Mn3Co5C2 (P4/mbm)

The starting structure is that of Ti3Co5B2 (P4/mbm), with Ti replaced by Mn, and B replaced by C.

Method
VASP relaxed the atoms and the lattice in PBE, with PBE PAW potentials (C, Mn_pv, Co), a 520 eV cutoff, Gaussian smearing of 0.1 eV and 3×3×10 k-points along the computed cell's own vectors. The spins are collinear and spin–orbit coupling is left out, so no moment has an orbital part. An atom's moment is the part within a sphere round it, so the atoms' moments needn't add up to the cell's. In a test, such moments on V to Ni lay typically 0.2 to 0.4 μB from measured ordered moments.

Computing times, on virtual CPUs of a shared Intel Xeon server
Method | k-points | Work | Runs | Total CPU time
PBE (VASP) | 3×3×10 | 1 cell of 20 atoms, relaxed | 3 | 60 min
A total includes any relaxation, mostly from another method's geometry, and further runs for band edges, spin states, other properties or references, whose cells and meshes can differ.

The PBE formation energy is against the pure elements, each relaxed by the same method, and has no fitted corrections. In a test on known compounds, such values lay typically 0.05 eV per atom from measured enthalpies, and over 0.18 in one case of ten.

Structure
The crystal is tetragonal (P4/mbm). Its 20-atom cell in fractional coordinates:
a, b, c = 8.621, 8.621, 2.74 Å; α, β, γ = 90°, 90°, 90°
C 0.1237 0.6237 0
C 0.3763 0.1237 0
C 0.6237 0.8763 0
C 0.8763 0.3763 0
Mn 0 0 0
Mn 0.5 0.5 0
Mn 0.319 0.819 0
Mn 0.181 0.319 0
Mn 0.819 0.681 0
Mn 0.681 0.181 0
Co 0 0.5 0.5
Co 0.5 0 0.5
Co 0.2257 0.067 0.5
Co 0.933 0.2257 0.5
Co 0.067 0.7743 0.5
Co 0.7743 0.933 0.5
Co 0.7257 0.433 0.5
Co 0.2743 0.567 0.5
Co 0.567 0.7257 0.5
Co 0.433 0.2743 0.5

Spin moments in μB, in the same order of atoms:
PBE: −0.05 −0.05 −0.05 −0.05 3.18 3.18 3.39 3.39 3.39 3.39 0.60 0.60 0.87 0.87 0.87 0.87 0.87 0.87 0.87 0.87

Results
Property | Method and value
Net spin moment of the 20-atom cell | PBE gives 28.01 μB
Formation energy | PBE gives 0.072 eV/atom
Volume | PBE gives 10.18 Å³ per atom

In PBE the state given has parallel spins, and no gap or one of under 0.1 eV. Its spins started with sizes of 4 μB on Mn and 2.5 μB on Co. The crystal was relaxed from a start with parallel spins. No other order was tried, so the true one is left open. The relaxation kept the symmetry of the atoms and their starting spins. Any distortions of under 0.02 Å were then averaged out.

As the formation energy is positive, the crystal is unstable against its elements in this method.